Relaxed structures: Mg2SnBr6

Sheets with different numbers of (001) layers were taken from layered Mg2SnBr6, stacked as in the bulk. Indices refer to the conventional cell of the ordered crystal (C2/m). Each sheet stands free in vacuum, and its atoms and in-plane lattice relaxed.

Mg2SnBr6 (C2/m), relaxed in PBE+D3(BJ) (VASP):
{"group": "C2/m", "cell": {"a": 21.107, "b": 3.919, "c": 6.288, "beta": 91.77}, "sites": [["Br", "4i", 0.0679, 0.5, 0.7332], ["Br", "4i", 0.1241, 0, 0.2369], ["Br", "4i", 0.2228, 0, 0.7612], ["Mg", "4i", 0.1716, 0.5, 0.9928], ["Sn", "2a", 0, 0, 0]]}

A sheet of Mg2SnBr6 (C2/m), 2 layers, relaxed in PBE+D3(BJ) (VASP):
18
Lattice="10.7263 -0.0028 0 -0.7158 3.8555 0 0 0 22.6374" pbc="T T F"
Br 1.1 2.198 6.491
Br 7.485 3.384 6.645
Br 4.651 0.863 6.655
Mg 3.196 2.588 8.126
Sn 10.725 -0.003 8.167
Mg 6.806 1.264 8.188
Br 2.524 0.469 9.664
Br 5.348 2.987 9.653
Br 8.897 1.652 9.834
Br 0.923 2.166 12.803
Br 4.472 0.83 12.984
Br 7.295 3.349 12.973
Mg 3.014 2.554 14.45
Mg 6.624 1.23 14.511
Sn 9.821 3.818 14.471
Br 2.334 0.433 15.992
Br 5.169 2.954 15.983
Br 8.719 1.619 16.147
